Relaxed structures: InAu2SbBi2

The outermost plane of In on both faces of a (11-20) film of InAu2SbBi2 was replaced by Al, Ag or Sn. The film has 24 atoms in its cell. They relaxed, at the in-plane lattice that an earlier step gave it.

A (11-20) film of InAu2SbBi2, about 9 Å thick (on the ordered crystal's own axes), relaxed in PBEsol:
24
Lattice="8.6457 0.0095 0 -2.5844 7.7544 0 0 0 20.0874" pbc="T T F"
Sb 7.035 1.031 6.392
In 4.396 2.886 6.434
Bi 1.757 4.821 6.515
Bi -1.019 6.586 6.48
Au 1.919 7.728 6.693
Au 7.047 3.739 6.797
Au 8.432 0.027 8.595
Bi 2.783 1.013 8.773
Bi 0.282 3.017 8.893
In 3.231 6.764 8.926
Au 3.225 3.988 8.974
Sb 5.927 4.993 8.982
Au 4.517 0.111 11.114
Sb 7.219 1.116 11.106
In 4.523 2.887 11.161
Bi -1.01 6.894 11.194
Bi 1.491 4.89 11.314
Au 7.14 3.905 11.492
Au 5.755 7.616 13.29
Au 3.212 3.851 13.394
Bi 3.049 0.943 13.573
Bi 0.273 2.709 13.607
Sb 5.743 4.909 13.695
In 3.104 6.763 13.653

A (11-20) film of InAu2SbBi2, about 9 Å thick (on the ordered crystal's own axes), with Al for the outermost In, relaxed in PBEsol:
24
Lattice="8.6457 0.0095 0 -2.5844 7.7544 0 0 0 20.3054" pbc="T T F"
Sb 6.631 1.181 6.35
Bi 2.522 4.792 6.398
Bi -0.878 6.29 7.042
Au 1.665 7.647 6.985
Al 4.103 2.421 7.07
Au 6.297 3.522 7.683
Bi 0.544 3.33 8.209
Au 8.417 0.334 8.254
In 3.402 6.765 8.983
Au 3.622 3.969 9.055
Bi 2.576 0.89 9.258
Sb 6.112 5.451 9.608
Sb 7.404 1.574 10.697
Bi 1.284 4.767 11.048
Au 4.914 0.092 11.25
In 4.695 2.888 11.322
Au 7.125 4.211 12.052
Bi -0.748 7.208 12.096
Au 5.005 7.399 12.623
Al 2.811 6.299 13.235
Bi 0.415 2.412 13.264
Au 2.958 3.77 13.32
Bi 3.814 0.915 13.908
Sb 5.338 5.058 13.955

A (11-20) film of InAu2SbBi2, about 9 Å thick (on the ordered crystal's own axes), with Al for the outermost In, relaxed in r2SCAN:
24
Lattice="8.6457 0.0095 0 -2.5844 7.7544 0 0 0 20.3054" pbc="T T F"
Sb 6.629 1.226 6.196
Bi 2.549 4.738 6.352
Bi -1.024 6.354 6.788
Au 1.63 7.693 6.879
Al 4.23 2.48 7.077
Au 6.449 3.639 7.441
Au 8.28 0.262 8.162
Bi 0.636 3.377 8.284
In 3.347 6.635 8.84
Bi 2.527 0.929 9.129
Au 3.668 3.835 9.162
Sb 6.091 5.426 9.504
Sb 7.383 1.548 10.802
Au 2.376 7.712 11.144
Bi 1.235 4.806 11.177
In 4.639 2.758 11.465
Bi -0.656 7.255 12.021
Au 6.988 4.139 12.143
Au 5.157 7.516 12.865
Al 2.938 6.358 13.228
Au 2.922 3.815 13.427
Bi 0.268 2.477 13.517
Bi 3.841 0.861 13.953
Sb 5.337 5.103 14.11

A (11-20) film of InAu2SbBi2, about 9 Å thick (on the ordered crystal's own axes), with Ag for the outermost In, relaxed in PBEsol:
24
Lattice="8.6457 0.0095 0 -2.5844 7.7544 0 0 0 20.3054" pbc="T T F"
Sb 6.932 1.63 6.151
Bi -0.681 6.893 6.483
Bi 1.795 4.833 6.569
Au 2.214 7.668 6.727
Au -0.941 4.142 7.066
Ag 4.844 2.543 7.638
Au 5.364 7.586 7.825
Sb 5.723 5.091 8.782
Bi 2.6 0.861 8.961
Au 2.913 3.937 8.999
Bi -0.065 2.398 9.164
In 3.083 6.755 9.213
In 4.375 2.878 11.092
Bi -1.357 6.275 11.141
Au 4.206 0.06 11.306
Bi 1.308 4.738 11.345
Sb 7.016 1.213 11.523
Au 6.657 3.709 12.481
Ag 3.552 6.42 12.667
Au 0.352 0.265 13.24
Au 3.506 3.791 13.579
Bi 3.087 0.956 13.737
Bi 0.611 3.016 13.822
Sb 5.64 5.507 14.154

A (11-20) film of InAu2SbBi2, about 9 Å thick (on the ordered crystal's own axes), with Ag for the outermost In, relaxed in r2SCAN:
24
Lattice="8.6457 0.0095 0 -2.5844 7.7544 0 0 0 20.3054" pbc="T T F"
Sb 6.959 1.792 6.099
Bi -0.428 7.063 6.384
Bi 1.919 4.752 6.49
Au 2.423 7.567 6.518
Au -0.821 4.367 7.087
Ag 4.674 2.375 7.513
Au 5.227 7.543 7.673
Sb 5.694 5.102 8.706
Bi 2.452 0.839 9.029
Au 2.973 3.904 8.993
Bi -0.261 2.314 9.108
In 2.972 6.72 9.137
In 4.264 2.843 11.169
Bi -1.553 6.191 11.197
Au 4.266 0.027 11.312
Bi 1.16 4.717 11.276
Sb 6.986 1.224 11.6
Au 6.519 3.666 12.632
Ag 3.382 6.252 12.792
Au 0.471 0.49 13.218
Bi 3.211 0.875 13.815
Au 3.715 3.69 13.787
Bi 0.864 3.186 13.921
Sb 5.666 5.669 14.206

A (11-20) film of InAu2SbBi2, about 9 Å thick (on the ordered crystal's own axes), with Sn for the outermost In, relaxed in PBEsol:
24
Lattice="8.6457 0.0095 0 -2.5844 7.7544 0 0 0 20.3054" pbc="T T F"
Sb 6.962 0.97 6.527
Sn 4.301 2.801 6.489
Bi 1.774 4.861 6.608
Bi -0.993 6.551 6.595
Au 1.791 7.75 6.807
Au 6.867 3.657 6.984
Au 8.519 0.043 8.668
Bi 0.309 3.053 8.9
Bi 2.839 1.071 9.002
Au 3.375 3.989 8.988
In 3.265 6.799 8.995
Sb 6.005 5.048 9.165
Sb 7.297 1.171 11.14
Au 4.667 0.111 11.318
In 4.557 2.922 11.31
Bi 1.547 4.948 11.304
Bi -0.983 6.931 11.405
Au 7.227 3.92 11.637
Au 5.575 7.534 13.321
Au 3.083 3.873 13.498
Bi 3.066 0.983 13.697
Bi 0.299 2.674 13.71
Sb 5.669 4.847 13.778
Sn 3.009 6.678 13.816
